ScAgS2 (P-421m)

This crystal was built from YAgS2 (P-421m) by replacing Y by Sc.

How was it computed?
Our DFT code relaxed the cell in HSE06, with our DFT code's soft PAW datasets, plane waves to 420 eV, Gaussian smearing of 0.02 eV. A copy was also relaxed with r2SCAN (our DFT code), the machine-learned potential PET-MAD-S 1.6 and r2SCAN+rVV10 (VASP).

Computing times, on virtual CPUs of a shared AMD EPYC server
Method | k-points | One run
HSE06 (our DFT code) | 4×4×6 | 80 s on 2 CPUs
r2SCAN (our DFT code) | 4×4×6 | 32 s on 1 CPU
r2SCAN+rVV10 (VASP) | 4×4×6 | not given
HSE12s (our DFT code) | 3×3×4 | 65 s on 1 CPU
PET-MAD-S 1.6 | n/a | under 1 s on 1 CPU
One run is the wall time to compute the 8-atom cell from scratch, at fixed geometry with those k-points, plus any analysis of its bands, orbitals and charges, which differs between methods. Semilocal runs correct the energies, forces and stresses of HSE12s (our DFT code) for a coarse k-mesh, and a single run's time leaves them out.

The formation energy's elemental references include the S8 molecule.

What does the calculation predict?
Property | Method and value
Band gap (eV) | HSE06 gives 1.69, r2SCAN gives 0.96, r2SCAN+rVV10 gives 0.94
Formation energy (eV/atom) | HSE06 gives −1.371, r2SCAN gives −1.410, PET-MAD-S 1.6 gives −1.427, r2SCAN+rVV10 gives −1.448
Volume per atom (Å³) | HSE06 gives 19.38, r2SCAN gives 19.36, PET-MAD-S 1.6 gives 19.37, r2SCAN+rVV10 gives 19.11
Bulk modulus (GPa) | PET-MAD-S 1.6 gives 71
Harmonic-mean hole mass (m_e) | r2SCAN gives 0.60, r2SCAN+rVV10 gives 0.57
Shear modulus (GPa) | PET-MAD-S 1.6 gives 36
Debye temperature from elasticity (K) | PET-MAD-S 1.6 gives 345

In HSE06 the gap is direct.

What is known of its stability?
At 0 K, HSE06 finds no imaginary vibration at the zone centre.

Where are the atoms?
The crystal is tetragonal, P-421m (No. 113), with a = 6.364 Å, c = 3.827 Å. Its sites are S 4e (0.196, 0.696, 0.279); Sc 2c (1/2, 0, 0.218); Ag 2a (0, 0, 0). Sc has 6 S at 2.59 to 2.75 Å; Ag has 4 S at 2.54 Å.